Crystal record: CuGaSeTe (P4/mmm)

This crystal was modelled from InGaSeTe (P4/mmm; itself made from InTe by substitution) by replacing In by Li, then replacing Li by Cu.

The geometry is from PBE (GPAW, 550 eV cutoff) under symmetry constraints. Values from the machine-learned potential MACE-MPA-0, r2SCAN (our DFT code) and PBE+D4 (VASP) follow a separate relaxation.

Computing times, on virtual CPUs of a shared Intel Xeon (Granite Rapids) server
Method | k-points | One run
PBE (GPAW) | 9×9×6 | 71 s on 1 CPU
PBE+D4 (VASP) | 9×9×6 | not given
r2SCAN (our DFT code) | 9×9×6 | not given
MACE-MPA-0 | n/a | under 1 s on 1 CPU
One run is the wall time to compute the 4-atom cell from scratch, at fixed geometry with those k-points, plus any analysis of its bands, orbitals and charges, which differs between methods.

A machine-learned potential finds that this structure, once disturbed, distorts and gains at least 35 meV per atom. The density of states is a broadened average over interpolated bands, and can be 20% or more from the value at the Fermi level itself. The Fermi velocity is from interpolated bands, which at times puts it 10 to 20% too low.

Property | PBE | MACE-MPA-0 | r2SCAN | PBE+D4
Formation energy (eV/atom) | −0.159 | −0.163 | −0.175 | −0.165
Volume per atom (Å³) | 20.96 | 21.15 | 20.46 | 20.01
Bulk modulus (GPa) | n/a | 56 | n/a | n/a
Density of states at E_F (states/eV per atom) | 0.45 | n/a | 0.41 | 0.42
Highest phonon at Γ (cm⁻¹) | 172 | 121 | 178 | n/a
Mean Fermi velocity (10⁵ m/s) | 7.1 | n/a | 7.4 | 7.4

It has no band gap in PBE.

A sample of this composition has been made, with a cell that fits I-42d (Soepardjo, 2004).

At 0 K, PBE finds it unstable, with imaginary vibration at the zone centre (down to 33i cm⁻¹).

The crystal is tetragonal, P4/mmm (No. 123), with a = 3.874 Å, c = 5.586 Å. Its sites are Ga 1d (1/2, 1/2, 1/2); Se 1b (0, 0, 1/2); Cu 1a (0, 0, 0); Te 1c (1/2, 1/2, 0).